Relaxed structures: Ta2Ru

In Ta2Ru, every Ta atom was replaced by Nb or Mo. Each began in the structure of Ta2Ru, and the atoms and the lattice relaxed within its symmetry.

Ta2Ru (I4/mmm), relaxed in BLYP (VASP):
{"group": "I4/mmm", "cell": {"a": 3.246, "c": 9.903}, "sites": [["Ru", "2a", 0, 0, 0], ["Ta", "4e", 0, 0, 0.3368]]}

Ta2Ru (I4/mmm), relaxed in BEEF-vdW (VASP):
{"group": "I4/mmm", "cell": {"a": 3.207, "c": 9.807}, "sites": [["Ru", "2a", 0, 0, 0], ["Ta", "4e", 0, 0, 0.3371]]}

Ta2Ru (I4/mmm), relaxed in HSEsol (our DFT code):
{"group": "I4/mmm", "cell": {"a": 3.148, "c": 9.736}, "sites": [["Ru", "2a", 0, 0, 0], ["Ta", "4e", 0, 0, 0.3368]]}

Nb2Ru (I4/mmm), relaxed in BLYP (VASP):
{"group": "I4/mmm", "cell": {"a": 3.271, "c": 9.843}, "sites": [["Nb", "4e", 0, 0, 0.3366], ["Ru", "2a", 0, 0, 0]]}

Nb2Ru (I4/mmm), relaxed in BEEF-vdW (VASP):
{"group": "I4/mmm", "cell": {"a": 3.221, "c": 9.705}, "sites": [["Nb", "4e", 0, 0, 0.3364], ["Ru", "2a", 0, 0, 0]]}

Nb2Ru (I4/mmm), relaxed in HSEsol (our DFT code):
{"group": "I4/mmm", "cell": {"a": 3.161, "c": 9.607}, "sites": [["Nb", "4e", 0, 0, 0.3365], ["Ru", "2a", 0, 0, 0]]}

Mo2Ru (I4/mmm), unstable to distortion according to a learned potential, relaxed in BEEF-vdW (VASP):
{"group": "I4/mmm", "cell": {"a": 3.16, "c": 9.289}, "sites": [["Mo", "4e", 0, 0, 0.3272], ["Ru", "2a", 0, 0, 0]]}

Mo2Ru (I4/mmm), unstable to distortion according to a learned potential, relaxed in HSEsol (our DFT code):
{"group": "I4/mmm", "cell": {"a": 3.091, "c": 9.197}, "sites": [["Mo", "4e", 0, 0, 0.3266], ["Ru", "2a", 0, 0, 0]]}

Mo2Ru (I4/mmm), unstable to distortion according to a learned potential, relaxed in HSE06 (our DFT code):
{"group": "I4/mmm", "cell": {"a": 3.109, "c": 9.265}, "sites": [["Mo", "4e", 0, 0, 0.3264], ["Ru", "2a", 0, 0, 0]]}

Mo2Ru (I4/mmm), held on the lattice of Ta2Ru, relaxed in BEEF-vdW (VASP):
{"group": "I4/mmm", "cell": {"a": 3.207, "c": 9.806}, "sites": [["Mo", "4e", 0, 0, 0.3255], ["Ru", "2a", 0, 0, 0]]}

Mo2Ru (I4/mmm), held on the lattice of Ta2Ru, relaxed in HSEsol (our DFT code):
{"group": "I4/mmm", "cell": {"a": 3.148, "c": 9.737}, "sites": [["Mo", "4e", 0, 0, 0.3248], ["Ru", "2a", 0, 0, 0]]}

Mo2Ru (I4/mmm), held on the lattice of Ta2Ru, relaxed in HSE06 (our DFT code):
{"group": "I4/mmm", "cell": {"a": 3.166, "c": 9.818}, "sites": [["Mo", "4e", 0, 0, 0.3245], ["Ru", "2a", 0, 0, 0]]}
